NiCuAlIn (I4/mmm)

This crystal was derived from NiCuAl2 (P4/mmm; itself made from NiAl by substitution) by replacing 50% of the Al by In in an ordered pattern.

Method
The geometry is from PBE (VASP, 500 eV cutoff) under symmetry constraints.

Computing times, on virtual CPUs of a shared server
Method | k-points | One run
PBE (VASP) | 9×9×9 | 2.4 min on 2 CPUs
r2SCAN (VASP) | 9×9×9 | 2.6 min on 12 CPUs
One run is the wall time to compute the 8-atom cell from scratch, at fixed geometry with those k-points, plus any analysis of its bands, orbitals and charges, which differs between methods.

The density of states is a broadened average over interpolated bands, and can be 20% or more from the value at the Fermi level itself. The properties listed below are for a state with no moment on Ni.

Structure
The crystal is tetragonal, I4/mmm (No. 139), with a = 4.342 Å, c = 12.418 Å. Its sites are In 4e (0, 0, 0.1303); Al 4e (0, 0, 0.3695); Ni 4d (0, 1/2, 1/4); Cu 4c (0, 1/2, 0).

Properties
Formation energy (eV/atom): PBE gives −0.144
Volume per atom (Å³): PBE gives 14.63
Density of states within 0.4 eV of E_F (states/eV per atom): PBE gives 0.26

It has no band gap in PBE. The machine-learned potential SevenNet-0 has no result, as it relaxes the crystal to another structure.

Stability
Its PBE energy of mixing from NiCuAl2 and NiCuIn2 in the P4/mmm structure is +72 meV/atom.